Relaxed structures: MoWS4

In a sheet of MoWS4, a fraction x of the Mo atoms was replaced by Re. Every composition used one cell of 12 atoms with 2 of these sites, and the atoms and the in-plane lattice relaxed.

A sheet of ReMoW2S8, relaxed in PBEsol:
12
Lattice="3.1218 5.4523 0 -6.2435 0 0 0 0 16.1362" pbc="T T F"
S -1.561 4.519 6.428
S -3.164 1.823 6.537
S 0.043 1.823 6.537
S 1.561 4.566 6.504
Re -4.683 0.772 8.068
Mo -1.561 0.919 8.068
W -3.094 3.689 8.068
W -0.028 3.689 8.068
S -3.164 1.823 9.599
S 0.043 1.823 9.599
S 1.561 4.566 9.632
S -1.561 4.519 9.709

A sheet of ReWS4, relaxed in PBEsol:
12
Lattice="3.0916 5.4573 0 -6.1833 0 0 0 0 16.1297" pbc="T T F"
S -1.546 4.543 6.417
S 1.546 4.543 6.417
S -3.092 1.831 6.56
S 0 1.831 6.56
Re -4.637 0.783 8.065
Re -1.546 0.783 8.065
W -3.092 3.751 8.065
W 0 3.751 8.065
S -3.092 1.831 9.57
S 0 1.831 9.57
S -1.546 4.543 9.713
S 1.546 4.543 9.713
